Relaxed structures: NbAsO5

In NbAsO5, one As atom in 4 was replaced by Si, Ge or Mo. All runs used one cell of 28 atoms, in which the atoms and the lattice relaxed.

NbAsO5 (P4/nmm), relaxed in PBEsol (VASP):
{"group": "P4/nmm", "origin": 2, "cell": {"a": 6.725, "c": 4.021}, "sites": [["As", "2b", 0.25, 0.75, 0.5], ["Nb", "2c", 0.25, 0.25, 0.7853], ["O", "2c", 0.25, 0.25, 0.2311], ["O", "8i", 0.043, 0.75, 0.2597]]}

Si substituting for As in NbAsO5 (P4/nmm), 1 in 4, relaxed in r2SCAN (VASP):
{"group": "I-42m", "cell": {"a": 9.435, "c": 8.088}, "sites": [["As", "2b", 0, 0, 0.5], ["As", "4c", 0, 0.5, 0], ["Nb", "8i", 0.2452, 0.2452, 0.1444], ["O", "8i", 0.1023, 0.1023, 0.1091], ["O", "8i", 0.1033, 0.1033, 0.6201], ["O", "8i", 0.2465, 0.2465, 0.3662], ["O", "16j", 0.1023, 0.3975, 0.1201], ["Si", "2a", 0, 0, 0]]}

Si substituting for As in NbAsO5 (P4/nmm), 1 in 4, relaxed in PBEsol (VASP):
{"group": "I-42m", "cell": {"a": 9.466, "c": 8.01}, "sites": [["As", "2b", 0, 0, 0.5], ["As", "4c", 0, 0.5, 0], ["Nb", "8i", 0.2453, 0.2453, 0.1425], ["O", "8i", 0.1029, 0.1029, 0.1096], ["O", "8i", 0.1039, 0.1039, 0.6221], ["O", "8i", 0.2465, 0.2465, 0.3682], ["O", "16j", 0.1029, 0.3969, 0.1221], ["Si", "2a", 0, 0, 0]]}

Ge substituting for As in NbAsO5 (P4/nmm), 1 in 4, relaxed in r2SCAN (VASP):
{"group": "I-42m", "cell": {"a": 9.512, "c": 8.073}, "sites": [["As", "2b", 0, 0, 0.5], ["As", "4c", 0, 0.5, 0], ["Ge", "2a", 0, 0, 0], ["Nb", "8i", 0.2479, 0.2479, 0.1454], ["O", "8i", 0.1026, 0.1026, 0.6193], ["O", "8i", 0.1072, 0.1072, 0.1199], ["O", "8i", 0.2495, 0.2495, 0.8682], ["O", "16j", 0.1012, 0.3964, 0.6194]]}

Ge substituting for As in NbAsO5 (P4/nmm), 1 in 4, relaxed in PBEsol (VASP):
{"group": "I-42m", "cell": {"a": 9.54, "c": 7.997}, "sites": [["As", "2b", 0, 0, 0.5], ["As", "4c", 0, 0.5, 0], ["Ge", "2a", 0, 0, 0], ["Nb", "8i", 0.2479, 0.2479, 0.1434], ["O", "8i", 0.1032, 0.1032, 0.6214], ["O", "8i", 0.1076, 0.1076, 0.1201], ["O", "8i", 0.2498, 0.2498, 0.87], ["O", "16j", 0.1018, 0.3957, 0.6214]]}

Mo substituting for As in NbAsO5 (P4/nmm), 1 in 4, spin-polarized, relaxed in r2SCAN (VASP) (doubtful):
{"group": "I-42m", "cell": {"a": 9.574, "c": 8.114}, "sites": [["As", "2b", 0, 0, 0.5], ["As", "4c", 0, 0.5, 0], ["Mo", "2a", 0, 0, 0], ["Nb", "8i", 0.2462, 0.2462, 0.6476], ["O", "8i", 0.1006, 0.1006, 0.6204], ["O", "8i", 0.1086, 0.1086, 0.126], ["O", "8i", 0.2461, 0.2461, 0.8674], ["O", "16j", 0.1019, 0.3958, 0.6171]]}

Mo substituting for As in NbAsO5 (P4/nmm), 1 in 4, spin-polarized, relaxed in PBEsol (VASP):
{"group": "I-42m", "cell": {"a": 9.629, "c": 7.965}, "sites": [["As", "2b", 0, 0, 0.5], ["As", "4c", 0, 0.5, 0], ["Mo", "2a", 0, 0, 0], ["Nb", "8i", 0.2457, 0.2457, 0.6422], ["O", "8i", 0.1006, 0.1006, 0.6252], ["O", "8i", 0.1093, 0.1093, 0.1229], ["O", "8i", 0.2483, 0.2483, 0.8694], ["O", "16j", 0.1029, 0.3951, 0.619]]}
